Relaxed structures: Ga5P3As2

Films of Ga5P3As2 with (100) faces were cut to different thicknesses. Each has the bulk's composition, and bare surfaces. Indices refer to the conventional cell of the ordered crystal (C2). On the cubic axes of the simpler crystal in which P and As aren't told apart, (100) is of the type {310}. The in-plane lattice was held at the bulk's, and all atoms relaxed.

The (100) surface of Ga5P3As2 (C2), 4.4 Å film, relaxed in r2SCAN (VASP):
10
Lattice="5.5343 0 0 0 8.7466 0 0 0 16.4929" pbc="T T F"
As 0.474 4.169 6.33
Ga 3.766 8.274 6.929
P 4.224 5.814 7.228
Ga 5.481 1.817 7.445
Ga 2.284 4.371 8.246
P 1.647 8.744 8.246
Ga 5.481 6.924 9.048
P 4.224 2.927 9.265
Ga 3.766 0.467 9.564
As 0.474 4.572 10.163

The (100) surface of Ga5P3As2 (C2), 4.4 Å film, relaxed in PBEsol (VASP):
10
Lattice="5.5237 0 0 0 8.7298 0 0 0 16.4929" pbc="T T F"
As 0.44 4.183 6.335
Ga 3.786 8.252 6.938
P 4.214 5.782 7.223
Ga 5.483 1.815 7.452
Ga 2.265 4.362 8.246
P 1.65 8.727 8.246
Ga 5.483 6.909 9.041
P 4.214 2.943 9.27
Ga 3.786 0.472 9.555
As 0.44 4.541 10.158

The (100) surface of Ga5P3As2 (C2), 8.7 Å film, relaxed in r2SCAN (VASP):
20
Lattice="5.5343 0 0 0 8.7466 0 0 0 20.8602" pbc="T T F"
As 0.693 4.092 6.56
Ga 3.762 8.213 6.664
P 4.479 5.654 7.259
Ga 0.111 2.027 7.764
P 1.351 0.015 8.061
Ga 2.646 4.4 8.221
Ga 5.533 6.967 8.968
P 3.861 2.579 9.181
Ga 2.51 0.803 9.99
As 1.341 5.293 10.109
As 4.108 7.818 10.751
Ga 5.277 3.562 10.871
P 1.094 1.786 11.679
Ga 2.766 6.145 11.892
Ga 5.413 8.711 12.639
P 4.118 4.35 12.8
Ga 2.878 2.338 13.096
P 1.712 7.458 13.601
Ga 0.995 4.899 14.196
As 3.46 0.273 14.3

The (100) surface of Ga5P3As2 (C2), 8.7 Å film, relaxed in PBEsol (VASP):
20
Lattice="5.5237 0 0 0 8.7298 0 0 0 20.8602" pbc="T T F"
As 0.688 4.08 6.567
Ga 3.772 8.344 6.989
P 4.478 5.66 7.22
Ga 0.099 2.007 7.769
P 1.353 0.009 8.098
Ga 2.653 4.403 8.192
Ga 5.521 6.927 8.965
P 3.829 2.57 9.171
Ga 2.49 0.809 10.029
As 1.354 5.267 10.104
Ga 5.252 3.548 10.831
As 4.116 7.82 10.756
P 1.067 1.787 11.689
Ga 2.759 6.16 11.895
Ga 5.415 8.684 12.668
P 4.115 4.348 12.762
Ga 2.861 2.35 13.092
P 1.716 7.426 13.641
Ga 1.01 4.743 13.871
As 3.45 0.277 14.293

The (100) surface of Ga5P3As2 (C2), 13.1 Å film, relaxed in r2SCAN (VASP):
30
Lattice="5.5343 0 0 0 8.7466 0 0 0 25.2275" pbc="T T F"
As 0.739 4.11 6.531
Ga 3.814 8.195 6.642
P 4.527 5.675 7.259
Ga 0.169 2.03 7.724
P 1.363 -0.001 8.061
Ga 2.706 4.407 8.185
Ga 5.527 6.977 9.028
P 3.932 2.584 9.149
Ga 2.567 0.83 9.943
As 1.381 5.268 10.054
Ga 5.399 3.488 10.846
As 4.068 7.858 10.826
P 1.266 1.745 11.692
Ga 2.711 6.119 11.873
P 4.096 4.368 12.614
Ga 5.498 8.741 12.614
Ga 2.711 2.617 13.355
P 1.266 6.991 13.536
As 4.068 0.878 14.402
Ga 5.399 5.247 14.381
As 1.381 3.468 15.174
Ga 2.567 7.906 15.284
P 3.932 6.151 16.078
Ga 5.527 1.759 16.199
Ga 2.706 4.329 17.042
P 1.363 8.736 17.166
Ga 0.169 6.706 17.503
P 4.527 3.06 17.969
Ga 3.814 0.541 18.585
As 0.739 4.626 18.697

The (100) surface of Ga5P3As2 (C2), 13.1 Å film, relaxed in PBEsol (VASP):
30
Lattice="5.5237 0 0 0 8.7298 0 0 0 25.2275" pbc="T T F"
As 0.734 4.094 6.546
Ga 3.837 8.267 6.904
P 4.527 5.668 7.238
Ga 0.163 2.013 7.747
P 1.36 8.713 8.076
Ga 2.708 4.397 8.174
Ga 5.511 6.945 9.035
P 3.909 2.577 9.161
Ga 2.549 0.823 9.957
As 1.386 5.245 10.055
Ga 5.381 3.477 10.839
As 4.061 7.84 10.833
P 1.257 1.745 11.694
Ga 2.705 6.102 11.882
P 4.094 4.36 12.614
Ga 5.492 8.724 12.614
Ga 2.705 2.617 13.345
P 1.257 6.974 13.533
As 4.061 0.879 14.394
Ga 5.381 5.242 14.388
As 1.386 3.474 15.172
Ga 2.549 7.896 15.27
P 3.909 6.142 16.067
Ga 5.511 1.774 16.192
Ga 2.708 4.322 17.053
P 1.36 0.006 17.151
Ga 0.163 6.706 17.481
P 4.527 3.051 17.99
Ga 3.837 0.452 18.323
As 0.734 4.625 18.682

The (100) surface of Ga5P3As2 (C2), 17.5 Å film, relaxed in r2SCAN (VASP):
40
Lattice="5.5343 0 0 0 8.7466 0 0 0 29.5948" pbc="T T F"
As 0.757 4.099 6.524
Ga 3.835 8.176 6.622
P 4.543 5.664 7.249
Ga 0.187 2.025 7.723
P 1.389 0.003 8.068
Ga 2.719 4.399 8.182
Ga 0.013 6.976 9.01
P 3.952 2.581 9.145
Ga 2.592 0.835 9.954
As 1.389 5.263 10.047
As 4.101 7.851 10.809
Ga 5.403 3.484 10.853
P 1.294 1.766 11.703
Ga 2.745 6.109 11.846
P 4.1 4.358 12.626
Ga 0.01 8.743 12.582
Ga 2.693 2.63 13.421
P 1.321 6.994 13.51
As 4.09 0.85 14.347
Ga 5.444 5.275 14.341
As 1.323 3.51 15.248
Ga 2.677 7.831 15.254
P 4.088 6.112 16.085
Ga 5.46 1.729 16.174
P 1.333 0.002 16.969
Ga 2.778 4.364 17.013
Ga 5.512 6.998 17.749
P 4.062 2.594 17.892
Ga 2.636 0.876 18.742
As 1.334 5.255 18.785
As 4.156 7.844 19.548
Ga 5.359 3.525 19.641
P 1.185 1.779 20.45
Ga 2.78 6.131 20.585
Ga 5.486 8.707 21.413
P 4.156 4.357 21.526
Ga 2.954 2.335 21.872
P 1.776 7.442 22.346
Ga 1.067 4.93 22.973
As 3.524 0.261 23.071

The (100) surface of Ga5P3As2 (C2), 17.5 Å film, relaxed in PBEsol (VASP):
40
Lattice="5.5237 0 0 0 8.7298 0 0 0 29.5948" pbc="T T F"
As 0.753 4.096 6.535
Ga 3.85 8.286 6.915
P 4.543 5.671 7.224
Ga 0.187 2.016 7.739
P 1.391 8.725 8.092
Ga 2.725 4.399 8.167
Ga 0.01 6.947 9.017
P 3.933 2.579 9.151
Ga 2.581 0.836 9.975
As 1.394 5.242 10.048
Ga 5.384 3.476 10.844
As 4.097 7.836 10.82
P 1.284 1.769 11.708
Ga 2.736 6.096 11.856
P 4.091 4.347 12.624
Ga 0.015 8.726 12.589
Ga 2.682 2.626 13.418
P 1.316 6.98 13.515
As 4.077 0.847 14.348
Ga 5.428 5.267 14.335
As 1.315 3.504 15.247
Ga 2.666 7.815 15.259
P 4.077 6.101 16.08
Ga 5.444 1.725 16.177
P 1.329 0.005 16.971
Ga 2.777 4.355 17.005
Ga 5.498 6.985 17.739
P 4.046 2.583 17.887
Ga 2.622 0.875 18.751
As 1.335 5.246 18.775
As 4.155 7.839 19.547
Ga 5.343 3.516 19.62
P 1.171 1.772 20.444
Ga 2.772 6.135 20.578
Ga 5.487 8.682 21.428
P 4.153 4.357 21.503
Ga 2.949 2.335 21.856
P 1.781 7.41 22.371
Ga 1.089 4.795 22.68
As 3.515 0.256 23.06
